Relaxed structures: ZrTiO4

In ZrTiO4, every Ti atom was replaced by Ge or Hf. Each began in the structure of ZrTiO4, and the atoms and the lattice relaxed within its symmetry.

ZrHfO4 (P-4m2), held on the lattice of ZrTiO4, relaxed in PBE (GPAW):
{"group": "P-4m2", "cell": {"a": 3.51, "c": 5.264}, "sites": [["Hf", "1c", 0.5, 0.5, 0.5], ["O", "2g", 0, 0.5, 0.2981], ["O", "2g", 0, 0.5, 0.7978], ["Zr", "1a", 0, 0, 0]]}
